Tetragonal MgGa8 from first principles

This crystal was built from MgZn8 (I4/mmm) by replacing Zn by Cd, then replacing Cd by Ga.

The DFT code relaxed the cell in PBEsol, with the DFT code's soft PAW datasets, plane waves to 420 eV, Gaussian smearing of 0.1 eV. A copy was also relaxed with the hybrid HSE06, the machine-learned potential SevenNet-l3i5 and r2SCAN.

Computing times, on virtual CPUs of a shared AMD EPYC server
Method | k-points | One run
PBEsol | 8×8×8 | 34 s on 1 CPU
r2SCAN | 8×8×8 | 30 s on 1 CPU
HSE06 | 8×8×8 | 47 s on 12 CPUs
HISS | 8×8×8 | 59 s on 12 CPUs
SevenNet-l3i5 | n/a | under 1 s on 1 CPU
One run is the wall time to compute the 9-atom cell from scratch, at fixed geometry with those k-points, plus any analysis of its bands, orbitals and charges, which differs between methods.

PBEsol: This metal's shear constants change too much with the k-mesh or smearing to give. HSE06 tends to make a metal's bands too wide and its moments too large, so a GGA is often nearer to measurement. The density of states is a broadened average over interpolated bands, and can be 20% or more from the value at the Fermi level itself.

The crystal is tetragonal (I4/mmm). Its primitive cell in POSCAR format:
MgGa8
1.0
-4.4726 4.4726 2.004
4.4726 -4.4726 2.004
4.4726 4.4726 -2.004
Mg Ga
1 8
Direct
0 0 0
0.3304 0.3304 0.6607
0.6696 0.6696 0.3393
0.3304 0.6696 0
0.6696 0.3304 0
0 0.3345 0.3345
0 0.6655 0.6655
0.3345 0 0.3345
0.6655 0 0.6655

Property | PBEsol | HSE06 | SevenNet-l3i5 | r2SCAN
Formation energy (eV/atom) | −0.029 | 0.011 | −0.012 | 0.069
Volume per atom (Å³) | 17.82 | 18.47 | 19.01 | 17.90
Density of states within 0.4 eV of E_F (states/eV per atom) | 0.39 | 0.35 | n/a | 0.36

It has no band gap in PBEsol, and the states at the Fermi level are mainly Ga p and Ga s. It has none in HSE06 or HISS either.

At 0 K, SevenNet-l3i5 finds almost no stiffness against one strain.